Relaxed structures: In3GaP3Sb

A uniaxial stress strained In3GaP3Sb along [010]. Positive strain is tensile. Indices refer to the conventional cell of the ordered crystal (Pm). The atoms and the rest of the lattice relaxed, so that the only stress is the imposed one.

In3GaP3Sb (Pm), relaxed in rSCAN (GPAW):
{"group": "Pm", "cell": {"a": 7.297, "b": 4.194, "c": 7.324, "beta": 109.45}, "sites": [["Ga", "1b", 0.0083, 0.5, 0.5179], ["In", "1a", 0.0124, 0, 0.9828], ["In", "1a", 0.4982, 0, 0.5015], ["In", "1b", 0.4812, 0.5, 0.9927], ["P", "1a", 0.3766, 0, 0.1277], ["P", "1a", 0.8839, 0, 0.6149], ["P", "1b", 0.3603, 0.5, 0.6222], ["Sb", "1b", 0.8791, 0.5, 0.1404]]}

In3GaP3Sb (Pm), relaxed in LDA (CP2K):
{"group": "Pm", "cell": {"a": 7.218, "b": 4.151, "c": 7.252, "beta": 109.39}, "sites": [["Ga", "1b", 0.0083, 0.5, 0.5186], ["In", "1a", 0.012, 0, 0.9826], ["In", "1a", 0.4988, 0, 0.5019], ["In", "1b", 0.4813, 0.5, 0.9922], ["P", "1a", 0.3769, 0, 0.1282], ["P", "1a", 0.8842, 0, 0.6141], ["P", "1b", 0.3594, 0.5, 0.6216], ["Sb", "1b", 0.8791, 0.5, 0.1408]]}

In3GaP3Sb (Pm), -1% uniaxial strain along [010], relaxed in PBEsol (VASP):
{"group": "Pm", "cell": {"a": 7.293, "b": 4.136, "c": 7.331, "beta": 109.64}, "sites": [["Ga", "1b", 0.009, 0.5, 0.5192], ["In", "1a", 0.0127, 0, 0.9814], ["In", "1a", 0.4985, 0, 0.501], ["In", "1b", 0.4816, 0.5, 0.9916], ["P", "1a", 0.3764, 0, 0.1285], ["P", "1a", 0.8837, 0, 0.6143], ["P", "1b", 0.3592, 0.5, 0.6221], ["Sb", "1b", 0.8789, 0.5, 0.1417]]}

In3GaP3Sb (Pm), -1% uniaxial strain along [010], relaxed in LDA (CP2K):
{"group": "Pm", "cell": {"a": 7.243, "b": 4.107, "c": 7.278, "beta": 109.65}, "sites": [["Ga", "1b", 0.0084, 0.5, 0.5184], ["In", "1a", 0.0126, 0, 0.982], ["In", "1a", 0.4989, 0, 0.5015], ["In", "1b", 0.482, 0.5, 0.9917], ["P", "1a", 0.3765, 0, 0.1287], ["P", "1a", 0.8838, 0, 0.6144], ["P", "1b", 0.3589, 0.5, 0.622], ["Sb", "1b", 0.8789, 0.5, 0.1413]]}

In3GaP3Sb (Pm), -0.5% uniaxial strain along [010], relaxed in PBEsol (VASP):
{"group": "Pm", "cell": {"a": 7.281, "b": 4.157, "c": 7.319, "beta": 109.51}, "sites": [["Ga", "1b", 0.0089, 0.5, 0.5194], ["In", "1a", 0.0124, 0, 0.9817], ["In", "1a", 0.4984, 0, 0.5012], ["In", "1b", 0.4813, 0.5, 0.9918], ["P", "1a", 0.3766, 0, 0.1282], ["P", "1a", 0.8839, 0, 0.6142], ["P", "1b", 0.3594, 0.5, 0.6219], ["Sb", "1b", 0.879, 0.5, 0.1415]]}

In3GaP3Sb (Pm), -0.5% uniaxial strain along [010], relaxed in LDA (CP2K):
{"group": "Pm", "cell": {"a": 7.231, "b": 4.128, "c": 7.265, "beta": 109.53}, "sites": [["Ga", "1b", 0.0084, 0.5, 0.5185], ["In", "1a", 0.0123, 0, 0.9823], ["In", "1a", 0.4988, 0, 0.5017], ["In", "1b", 0.4817, 0.5, 0.992], ["P", "1a", 0.3767, 0, 0.1285], ["P", "1a", 0.884, 0, 0.6143], ["P", "1b", 0.3591, 0.5, 0.6218], ["Sb", "1b", 0.879, 0.5, 0.141]]}

In3GaP3Sb (Pm), +0.5% uniaxial strain along [010], relaxed in PBEsol (VASP):
{"group": "Pm", "cell": {"a": 7.256, "b": 4.199, "c": 7.294, "beta": 109.26}, "sites": [["Ga", "1b", 0.0089, 0.5, 0.5196], ["In", "1a", 0.0118, 0, 0.9822], ["In", "1a", 0.4983, 0, 0.5016], ["In", "1b", 0.4806, 0.5, 0.9924], ["P", "1a", 0.3769, 0, 0.1277], ["P", "1a", 0.8843, 0, 0.6139], ["P", "1b", 0.3599, 0.5, 0.6216], ["Sb", "1b", 0.8793, 0.5, 0.141]]}

In3GaP3Sb (Pm), +0.5% uniaxial strain along [010], relaxed in LDA (CP2K):
{"group": "Pm", "cell": {"a": 7.207, "b": 4.169, "c": 7.24, "beta": 109.27}, "sites": [["Ga", "1b", 0.0083, 0.5, 0.5188], ["In", "1a", 0.0117, 0, 0.9829], ["In", "1a", 0.4988, 0, 0.502], ["In", "1b", 0.4809, 0.5, 0.9924], ["P", "1a", 0.377, 0, 0.1279], ["P", "1a", 0.8845, 0, 0.614], ["P", "1b", 0.3596, 0.5, 0.6214], ["Sb", "1b", 0.8792, 0.5, 0.1406]]}

In3GaP3Sb (Pm), +1% uniaxial strain along [010], relaxed in PBEsol (VASP):
{"group": "Pm", "cell": {"a": 7.244, "b": 4.22, "c": 7.281, "beta": 109.13}, "sites": [["Ga", "1b", 0.0089, 0.5, 0.5198], ["In", "1a", 0.0115, 0, 0.9824], ["In", "1a", 0.4982, 0, 0.5017], ["In", "1b", 0.4803, 0.5, 0.9926], ["P", "1a", 0.3771, 0, 0.1275], ["P", "1a", 0.8844, 0, 0.6138], ["P", "1b", 0.3601, 0.5, 0.6215], ["Sb", "1b", 0.8795, 0.5, 0.1408]]}

In3GaP3Sb (Pm), +1% uniaxial strain along [010], relaxed in rSCAN (GPAW):
{"group": "Pm", "cell": {"a": 7.274, "b": 4.233, "c": 7.3, "beta": 109.21}, "sites": [["Ga", "1b", 0.0083, 0.5, 0.5181], ["In", "1a", 0.0119, 0, 0.9834], ["In", "1a", 0.4982, 0, 0.5017], ["In", "1b", 0.4805, 0.5, 0.9931], ["P", "1a", 0.3768, 0, 0.1272], ["P", "1a", 0.8843, 0, 0.6148], ["P", "1b", 0.3608, 0.5, 0.6218], ["Sb", "1b", 0.8792, 0.5, 0.1399]]}

In3GaP3Sb (Pm), +1% uniaxial strain along [010], relaxed in LDA (CP2K):
{"group": "Pm", "cell": {"a": 7.194, "b": 4.19, "c": 7.228, "beta": 109.14}, "sites": [["Ga", "1b", 0.0083, 0.5, 0.5189], ["In", "1a", 0.0114, 0, 0.9831], ["In", "1a", 0.4987, 0, 0.5022], ["In", "1b", 0.4806, 0.5, 0.9926], ["P", "1a", 0.3771, 0, 0.1276], ["P", "1a", 0.8847, 0, 0.6139], ["P", "1b", 0.3599, 0.5, 0.6212], ["Sb", "1b", 0.8793, 0.5, 0.1404]]}

In3GaP3Sb (Pm), +1% uniaxial strain along [010], other dimensions held, relaxed in PBEsol (VASP):
{"group": "Pm", "cell": {"a": 7.27, "b": 4.22, "c": 7.307, "beta": 109.41}, "sites": [["Ga", "1b", 0.0088, 0.5, 0.5196], ["In", "1a", 0.0116, 0, 0.9825], ["In", "1a", 0.4981, 0, 0.5017], ["In", "1b", 0.4804, 0.5, 0.9927], ["P", "1a", 0.377, 0, 0.1275], ["P", "1a", 0.8845, 0, 0.6139], ["P", "1b", 0.3601, 0.5, 0.6216], ["Sb", "1b", 0.8795, 0.5, 0.1405]]}

In3GaP3Sb (Pm), +1% uniaxial strain along [010], other dimensions held, relaxed in LDA (CP2K):
{"group": "Pm", "cell": {"a": 7.222, "b": 4.19, "c": 7.253, "beta": 109.42}, "sites": [["Ga", "1b", 0.0083, 0.5, 0.5187], ["In", "1a", 0.0115, 0, 0.9831], ["In", "1a", 0.4985, 0, 0.5022], ["In", "1b", 0.4807, 0.5, 0.9929], ["P", "1a", 0.3771, 0, 0.1277], ["P", "1a", 0.8846, 0, 0.6139], ["P", "1b", 0.3598, 0.5, 0.6214], ["Sb", "1b", 0.8794, 0.5, 0.14]]}
